Computed properties of WPd2Ag (P4/mmm)

The starting structure is a calculated one from the Alexandria database (agm001812469).

Structure relaxed by r2SCAN in a DFT program. Relaxed separately: the hybrid HSE06.

Computing times, on virtual CPUs of a shared AMD EPYC server
Method | k-points | One run
r2SCAN | 14×14×5 | 28 s on 1 CPU
r2SCAN+SOC | 14×14×5 | 82 s on 1 CPU
HSE06 | 11×11×4 | 66 s on 4 CPUs
One run is the wall time to compute the 4-atom cell from scratch, at fixed geometry with those k-points, plus any analysis of its bands, orbitals and charges, which differs between methods.

The plasma energy is the unscreened one, from the bands' slopes on the Fermi surface, which was sampled on a fine grid of its own, and not on the k-mesh. It is not the plasmon's energy, which is shifted by transitions between bands. Among metals that have been measured, Drude fits to optical data mostly come within 10% of such values for simple and noble metals. They are up to about 40% lower for transition metals and their compounds, and lower still for strongly correlated ones. The mean over directions is a root mean square. Spin-orbit coupling can matter with W: in tests on metals with 5d elements, it lowered the plasma energy by 5% typically and 17% at most. The resistivity is only the part that phonons cause in a perfect, ordered crystal, by the Boltzmann equation with harmonic phonons and no thermal expansion. In tests, half of 74 compounds measured 1.1 to 2 times r2SCAN's value, or 1.2 to 2.1 times PBEsol's, in part from their defects. A quarter measured more, carbides often several times as much, and a few about a third less than was computed. Spin-orbit coupling is left out, and can matter with W: in tests with Ta, W, Re, Ir and Pt, leaving it out put the resistivity 4 to 36% low. The mean over directions is the inverse of the mean conductivity, and is near a polycrystal's value. HSE06 tends to make a metal's bands too wide and its moments too large, so a GGA is often nearer to measurement.

data_WPd2Ag
_symmetry_space_group_name_H-M 'P4/mmm'
_symmetry_Int_Tables_number 123
_cell_length_a 2.783
_cell_length_b 2.783
_cell_length_c 8.02
_cell_angle_alpha 90
_cell_angle_beta 90
_cell_angle_gamma 90
loop_
_atom_site_label
_atom_site_fract_x
_atom_site_fract_y
_atom_site_fract_z
Pd1 0.5 0.5 0.2368
Ag1 0 0 0.5
W1 0 0 0

Property | r2SCAN | HSE06
Formation energy (eV/atom) | −0.023 | −0.050
Volume per atom (Å³) | 15.53 | 15.52
Resistivity from phonons at 300 K (mean over directions), in μΩ cm | 11.0 | n/a
Drude plasma energy (mean over directions), in eV | 6.16 | n/a

It has no band gap in r2SCAN, and the states at the Fermi level are mainly W d and Pd d. It has none in HSE06 either.

At 0 K, r2SCAN finds no imaginary vibration in a supercell of 200 atoms.